Relaxed structures: WV2O6

Films of WV2O6 with (001) faces were cut to different thicknesses. Each has the bulk's composition, and bare surfaces. The in-plane lattice was held at the bulk's, and all atoms relaxed.

WV2O6 (P42/mnm), spin-polarized, relaxed in PBEsol:
{"group": "P4_2/mnm", "cell": {"a": 4.634, "c": 8.581}, "sites": [["O", "4f", 0.2038, 0.7962, 0.5], ["O", "8j", 0.2041, 0.7959, 0.1651], ["V", "4e", 0, 0, 0.3321], ["W", "2a", 0, 0, 0]]}

The (001) surface of WV2O6 (P42/mnm), 4.3 Å film, spin-polarized, relaxed in PBEsol:
9
Lattice="4.634 0 0 0 4.634 0 0 0 15.8819" pbc="T T F"
O 3.633 1.001 6.603
V 2.317 2.317 6.602
O 1.001 3.633 6.603
W 0 0 7.941
O 1.388 1.388 7.941
O 3.246 3.246 7.941
O 3.633 1.001 9.279
V 2.317 2.317 9.28
O 1.001 3.633 9.279

The (001) surface of WV2O6 (P42/mnm), 8.6 Å film, spin-polarized, relaxed in PBEsol:
18
Lattice="4.634 0 0 0 4.634 0 0 0 20.1728" pbc="T T F"
O 3.632 1.002 6.509
O 1.002 3.632 6.509
V 2.317 2.317 6.731
W 0 0 7.737
O 1.367 1.367 7.962
O 3.267 3.267 7.962
O 3.72 0.914 9.293
O 0.914 3.72 9.293
V 2.317 2.317 9.464
V 0 0 10.708
O 1.403 1.403 10.88
O 3.231 3.231 10.88
O 3.684 0.95 12.211
O 0.95 3.684 12.211
W 2.317 2.317 12.435
V 0 0 13.442
O 1.315 1.315 13.663
O 3.319 3.319 13.663

The (001) surface of WV2O6 (P42/mnm), 12.9 Å film, spin-polarized, relaxed in PBEsol:
27
Lattice="4.634 0 0 0 4.634 0 0 0 24.4637" pbc="T T F"
O 3.63 1.004 6.576
O 1.004 3.63 6.576
V 2.317 2.317 6.801
W 0 0 7.81
O 1.365 1.365 8.019
O 3.269 3.269 8.019
O 3.714 0.92 9.347
O 0.92 3.714 9.347
V 2.317 2.317 9.515
V 0 0 10.797
O 1.344 1.344 10.815
O 3.29 3.29 10.815
O 3.676 0.958 12.232
W 2.317 2.317 12.232
O 0.958 3.676 12.232
O 1.344 1.344 13.649
O 3.29 3.29 13.649
V 0 0 13.666
V 2.317 2.317 14.949
O 3.714 0.92 15.116
O 0.92 3.714 15.116
O 1.365 1.365 16.445
O 3.269 3.269 16.445
W 0 0 16.654
V 2.317 2.317 17.663
O 3.63 1.004 17.887
O 1.004 3.63 17.887

The (001) surface of WV2O6 (P42/mnm), 17.2 Å film, spin-polarized, relaxed in PBEsol:
36
Lattice="4.634 0 0 0 4.634 0 0 0 28.7546" pbc="T T F"
O 3.6 1.034 6.558
O 1.034 3.6 6.558
V 2.317 2.317 6.915
W 0 0 7.757
O 1.332 1.332 8.071
O 3.302 3.302 8.071
O 3.714 0.92 9.327
O 0.92 3.714 9.327
V 2.317 2.317 9.357
V 0 0 10.749
O 1.376 1.376 10.842
O 3.258 3.258 10.842
O 3.692 0.942 12.216
W 2.317 2.317 12.228
O 0.942 3.692 12.216
V 0 0 13.64
O 1.381 1.381 13.648
O 3.253 3.253 13.648
O 3.698 0.936 15.106
V 2.317 2.317 15.114
O 0.936 3.698 15.106
W 0 0 16.527
O 1.375 1.375 16.539
O 3.259 3.259 16.539
O 3.693 0.941 17.913
O 0.941 3.693 17.913
V 2.317 2.317 18.005
V 0 0 19.398
O 1.397 1.397 19.427
O 3.237 3.237 19.427
O 3.649 0.985 20.683
O 0.985 3.649 20.683
W 2.317 2.317 20.998
V 0 0 21.839
O 1.283 1.283 22.196
O 3.351 3.351 22.196
